Relaxed structures: InGaAl3As5

Films of InGaAl3As5 with (11-20) faces were cut to different thicknesses. Each has the bulk's composition, and bare surfaces. Indices refer to the conventional cell of the ordered crystal (R3m). The in-plane lattice was held at the bulk's, and all atoms relaxed.

The (11-20) surface of InGaAl3As5 (R3m), 4.1 Å film, relaxed in PBE:
20
Lattice="16.9948 0 0 -0.9969 7.0591 0 0 0 15.058" pbc="T T F"
As 11.694 5.374 6.068
As 15.958 1.32 6.287
As 8.816 2.572 6.307
As 1.896 4.092 6.323
As 4.852 6.875 6.32
In 13.6 0.513 7.224
Ga 9.575 4.76 7.171
Al 6.653 1.93 7.283
Al -0.254 3.423 7.299
Al 2.703 6.201 7.29
Al 3.201 2.671 7.768
In 13.102 4.043 7.834
Al 6.154 5.459 7.775
Al -0.753 6.953 7.759
Ga 10.073 1.231 7.887
As 2.394 0.562 8.735
As 5.351 3.346 8.738
As 15.459 4.85 8.771
As 8.317 6.102 8.751
As 12.192 1.845 8.99

The (11-20) surface of InGaAl3As5 (R3m), 6.2 Å film, relaxed in PBE:
30
Lattice="16.9948 0 0 -0.9969 7.0591 0 0 0 17.116" pbc="T T F"
As 11.849 5.182 6.091
As 16.191 1.119 6.305
As 8.93 2.427 6.294
As 2.072 3.913 6.329
As 5.023 6.691 6.323
In 13.628 0.56 6.739
Al 6.622 1.927 6.948
Ga 9.552 4.749 6.869
Al -0.238 3.412 6.966
Al 2.714 6.195 6.961
Al 16.922 0.255 8.558
As 2.428 0.538 8.558
Ga 9.687 1.563 8.558
As 12.188 1.855 8.558
Al 2.864 3.032 8.558
As 5.359 3.33 8.558
In 12.753 4.444 8.558
As 15.457 4.816 8.558
Al 5.811 5.821 8.558
As 8.311 6.114 8.558
Al 6.622 1.927 10.168
Al -0.238 3.412 10.15
Ga 9.552 4.749 10.247
Al 2.714 6.195 10.155
In 13.628 0.56 10.377
As 16.191 1.119 10.811
As 8.93 2.427 10.822
As 2.072 3.913 10.787
As 5.023 6.691 10.793
As 11.849 5.182 11.025

The (11-20) surface of InGaAl3As5 (R3m), 8.2 Å film, relaxed in PBE:
40
Lattice="16.9948 0 0 -0.9969 7.0591 0 0 0 19.174" pbc="T T F"
As 11.817 5.198 5.973
As 16.2 1.117 6.295
As 8.933 2.423 6.304
As 2.093 3.909 6.339
As 5.002 6.701 6.329
In 13.667 0.491 6.821
Ga 9.594 4.72 6.943
Al 6.67 1.882 7.082
Al -0.174 3.359 7.087
Al 2.744 6.151 7.101
In 12.858 4.346 8.3
Al 5.881 5.749 8.443
Al 16.963 0.171 8.459
Ga 9.799 1.482 8.452
Al 2.939 2.956 8.466
As 2.447 0.495 8.635
As 12.265 1.801 8.612
As 5.411 3.286 8.641
As 15.509 4.759 8.61
As 8.356 6.065 8.603
As 1.949 4.025 10.539
As 4.913 6.815 10.533
As 16.007 1.23 10.564
As 8.854 2.536 10.571
As 11.766 5.33 10.562
Al 6.38 2.219 10.731
Al 16.465 3.701 10.715
Ga 9.301 5.011 10.722
Al 2.44 6.486 10.708
In 13.356 0.817 10.874
Al 3.243 2.621 12.073
Al 6.172 5.411 12.092
Al -0.672 6.889 12.087
Ga 10.092 1.19 12.231
In 13.169 4.021 12.353
As 2.591 0.38 12.835
As 5.5 3.172 12.845
As 15.702 4.646 12.879
As 8.435 5.952 12.87
As 12.315 1.669 13.201
